Orthorhombic Fe3Pt4In from first principles

This crystal was derived from Fe3Pt4Al (Pmmm) by replacing Al by In.

How was it computed?
We optimised the atoms and lattice with plane-wave PBEsol in VASP, keeping the symmetry. We then ran the hybrid HSE06 (our DFT code) on the result.

Computing times, on virtual CPUs of a shared AMD EPYC server
Method | k-points | One run
PBEsol (VASP) | 11×10×5 | not given
rMGGAC (VASP) | 11×10×5 | not given
r2SCAN (our DFT code) | 11×10×5 | 1.8 min on 2 CPUs
HSE06 (our DFT code) | 9×8×4 | 2.4 min on 12 CPUs
HISS (our DFT code) | 9×8×4 | 74 s on 12 CPUs
PBEsol+DMFT (w2dynamics) | 10×10×4 | not given
One run is the wall time to compute the 8-atom cell from scratch, at fixed geometry with those k-points, plus any analysis of its bands, orbitals and charges, which differs between methods. DMFT's k-points and times are for primitive cells, which can have fewer atoms, and one run covers its bands and all the iterations of its loop.

The anisotropy is the energy with the spins across an axis, as a mean over such directions, less that with them along it. Here that axis is the orthorhombic axis of 7.78 Å. It is the spin-orbit part alone, with no dipolar or shape energy, for a perfectly ordered crystal at 0 K, from the magnetic force theorem on a finer k-mesh than the one listed (in the first method, 17×17×8). In tests on 17 metals, PBEsol gave the measured sign for 16, but came within a factor of two for only 10. HSE06 tends to make a metal's bands too wide and its moments too large, so a GGA is often nearer to measurement. Bulk Fe3Pt4In was computed with parallel spins. At its relaxed geometry under PBEsol, one antiparallel start ends about 120 meV per magnetic atom higher, and no other order was tried. The k-mesh alone can make changes of about 3% in the density of states, so its trend here is hardly resolved.

Where are the atoms?
The crystal is orthorhombic (Pmmm). Its primitive cell in POSCAR format:
Fe3Pt4In
1.0
3.7928 0 0
0 3.8992 0
0 0 7.7788
In Fe Pt
1 3 4
Direct
0 0 0.5
0 0 0
0 0.5 0.2275
0 0.5 0.7725
0.5 0.5 0
0.5 0.5 0.5
0.5 0 0.2387
0.5 0 0.7613

What does the calculation predict?
Property | Method and value
Formation energy (eV/atom) | PBEsol gives −0.229
Spin moment per atom (μB) | PBEsol gives 1.21, HSE06 gives 1.36
Volume per atom (Å³) | PBEsol gives 14.38
Magnetocrystalline anisotropy (positive for an easy axis), in meV/atom | PBEsol gives −0.333

It has no band gap in PBEsol, and the states at the Fermi level are mainly Fe d and Pt d. It has none in HSE06 or HISS either. r2SCAN in our DFT code disagrees on the magnetocrystalline anisotropy (positive for an easy axis), giving −0.040 meV/atom. LDA in our DFT code disagrees on the magnetocrystalline anisotropy (positive for an easy axis), giving −0.468 meV/atom. Dynamical mean-field theory (PBEsol+DMFT in w2dynamics; U = 6.6 eV and J = 0.82 eV on Fe d) describes the paramagnet at 600 K. Such results depend on U and J. The paramagnet is a bad metal, in which d electrons of Fe scatter too strongly to form quasiparticles, so it has no mass enhancement. It has unscreened d moments of up to 2.6 μB.

What is known of its stability?
At 0 K, PBEsol in our DFT code finds no imaginary vibration at the zone centre.